Computed properties of CrNbO4 (Cmcm)

This crystal was built from CrVO4 (Cmcm) by replacing V by Nb.

Structure relaxed by r2SCAN in the program VASP. Relaxed separately: PBEsol (VASP) and the machine-learned potential PET-OMat-S+D3(BJ).

Computing times, on virtual CPUs of a shared server
Method | k-points | One run
r2SCAN (VASP) | 6×6×5 | 4.3 min on 4 CPUs
PBEsol (VASP) | 6×6×5 | 4.5 min on 2 CPUs
SCAN (VASP) | 6×6×5 | 5.3 min on 4 CPUs
PET-OMat-S+D3(BJ) | n/a | under 1 s on 1 CPU
One run is the wall time to compute the 12-atom cell from scratch, at fixed geometry with those k-points, plus any analysis of its bands, orbitals and charges, which differs between methods.

Bulk CrNbO4 was computed with parallel spins. At its relaxed geometry under PBEsol, one antiparallel start ends about 30 meV per magnetic atom lower, so the moment, gap and stability given are not the ground state's.

Property | r2SCAN | PBEsol | PET-OMat-S+D3(BJ)
Band gap (eV) | 1.97 | 0.68 | n/a
Formation energy (eV/atom) | −2.616 | −2.326 | n/a
Spin moment per atom (μB) | 0.50 | 0.50 | n/a
Volume per atom (Å³) | 12.55 | 12.37 | 12.88
Bulk modulus (GPa) | n/a | n/a | 88
Harmonic-mean electron mass (m_e) | 0.841 | 0.811 | n/a

In r2SCAN the valence edge is mainly Cr d and O p; the conduction edge is mainly Cr d and Nb d.

A sample of this composition has been made, with a cell that fits P42/mnm (quoted by Hiroi, 2015).

At 0 K, PET-OMat-S+D3(BJ) finds no imaginary vibration in a supercell of 48 atoms.

The crystal is orthorhombic (Cmcm). Its primitive cell in fractional coordinates:
a, b, c = 5.216, 5.216, 6.042 Å; α, β, γ = 90°, 90°, 113.61°
O 0.7521 0.7859 0.25
O 0.2479 0.2141 0.75
O 0.7859 0.7521 0.75
O 0.2141 0.2479 0.25
O 0.2239 0.7761 0.4846
O 0.7761 0.2239 0.9846
O 0.7761 0.2239 0.5154
O 0.2239 0.7761 0.0154
Nb 0.6502 0.3498 0.75
Nb 0.3498 0.6502 0.25
Cr 0 0 0
Cr 0 0 0.5

Nb has 4 O at 1.79 to 1.93 Å; Cr has 6 O at 1.96 to 2.01 Å.